Ga2B3N4Sb (R3m)

Ga2B3N4Sb was derived from Al2B3N4P (R3m; itself made from BN by substitution) by replacing Al by Ga, then replacing P by Sb.

Structure relaxed by PBE+D3(BJ) in the program VASP.

Computing times, on virtual CPUs of a shared server
Method | k-points | One run
PBE+D3(BJ) (VASP) | 14×14×14 | 3.3 min on 4 CPUs
r2SCAN+rVV10 (VASP) | 14×14×14 | 7.1 min on 12 CPUs
One run is the wall time to compute the 10-atom cell from scratch, at fixed geometry with those k-points, plus any analysis of its bands, orbitals and charges, which differs between methods.

A machine-learned potential finds that this structure, once disturbed, distorts and gains at least 13 meV per atom. The density of states is a broadened average over interpolated bands, and can be 20% or more from the value at the Fermi level itself. The orbitals' densities at the program's own Fermi level add up to more than the PBE+D3(BJ) density of states. Two such values in three are over 10% too low, and some by half.

The crystal is trigonal (R3m). Its primitive cell in POSCAR format:
Ga2B3N4Sb
1.0
1.3989 2.423 0
-1.3989 2.423 0
0 -1.6154 14.9373
B N Ga Sb
3 4 2 1
Direct
0.9841 0.9841 0.9523
0.6048 0.6048 0.8145
0.2254 0.2254 0.6763
0.6391 0.6391 0.9174
0.26 0.26 0.7799
0.8813 0.8813 0.6438
0.0178 0.0178 0.0533
0.8365 0.8365 0.5095
0.3708 0.3708 0.1125
0.4302 0.4302 0.2907

Property | PBE+D3(BJ)
Formation energy (eV/atom) | −0.444
Volume per atom (Å³) | 10.13
Density of states at E_F (states/eV per atom) | 0.08

It has no band gap in PBE+D3(BJ).